Relaxed structures: Pb3CdSSe3

In Pb3CdSSe3, a fraction x of the S atoms was replaced by Te. Every composition used one cell of 16 atoms with 2 of these sites, and the atoms and the lattice relaxed.

Pb3CdSSe3 (P4mm), relaxed in HSE06 (VASP):
{"group": "P4mm", "cell": {"a": 4.266, "c": 11.962}, "sites": [["Cd", "1b", 0.5, 0.5, 0.7436], ["Pb", "1a", 0, 0, 0.5086], ["Pb", "1a", 0, 0, 0.9931], ["Pb", "1b", 0.5, 0.5, 0.2535], ["S", "1b", 0.5, 0.5, 0.5172], ["Se", "1a", 0, 0, 0.2511], ["Se", "1a", 0, 0, 0.7497], ["Se", "1b", 0.5, 0.5, 0.9832]]}

Pb6Cd2TeSSe6 (I4mm), unstable to distortion according to a learned potential, relaxed in PBEsol (VASP):
{"group": "I4mm", "cell": {"a": 6.062, "c": 23.826}, "sites": [["Cd", "2a", 0, 0, 0.3813], ["Cd", "2a", 0, 0, 0.8696], ["Pb", "2a", 0, 0, 0.1187], ["Pb", "2a", 0, 0, 0.6307], ["Pb", "4b", 0, 0.5, 0.253], ["Pb", "4b", 0, 0.5, 0.4966], ["S", "2a", 0, 0, 0.7576], ["Se", "2a", 0, 0, 0.4965], ["Se", "2a", 0, 0, 0.9881], ["Se", "4b", 0, 0.5, 0.1252], ["Se", "4b", 0, 0.5, 0.3751], ["Te", "2a", 0, 0, 0.2579]]}

Pb3CdTeSe3 (P4mm), relaxed in HSE06 (VASP):
{"group": "P4mm", "cell": {"a": 4.396, "c": 12.122}, "sites": [["Cd", "1a", 0, 0, 0.7581], ["Pb", "1a", 0, 0, 0.2433], ["Pb", "1b", 0.5, 0.5, 0.5056], ["Pb", "1b", 0.5, 0.5, 0.9899], ["Se", "1a", 0, 0, 0.9851], ["Se", "1b", 0.5, 0.5, 0.25], ["Se", "1b", 0.5, 0.5, 0.7518], ["Te", "1a", 0, 0, 0.5162]]}

Pb3CdTeSe3 (P4mm), relaxed in PBEsol (VASP):
{"group": "P4mm", "cell": {"a": 4.348, "c": 12.004}, "sites": [["Cd", "1a", 0, 0, 0.7579], ["Pb", "1a", 0, 0, 0.2432], ["Pb", "1b", 0.5, 0.5, 0.5045], ["Pb", "1b", 0.5, 0.5, 0.9917], ["Se", "1a", 0, 0, 0.9859], ["Se", "1b", 0.5, 0.5, 0.2497], ["Se", "1b", 0.5, 0.5, 0.7511], ["Te", "1a", 0, 0, 0.5158]]}

Pb3CdTeSe3 (P4mm), relaxed in r2SCAN (VASP):
{"group": "P4mm", "cell": {"a": 4.405, "c": 12.145}, "sites": [["Cd", "1a", 0, 0, 0.7579], ["Pb", "1a", 0, 0, 0.2429], ["Pb", "1b", 0.5, 0.5, 0.5054], ["Pb", "1b", 0.5, 0.5, 0.9901], ["Se", "1a", 0, 0, 0.9848], ["Se", "1b", 0.5, 0.5, 0.2504], ["Se", "1b", 0.5, 0.5, 0.7521], ["Te", "1a", 0, 0, 0.5165]]}
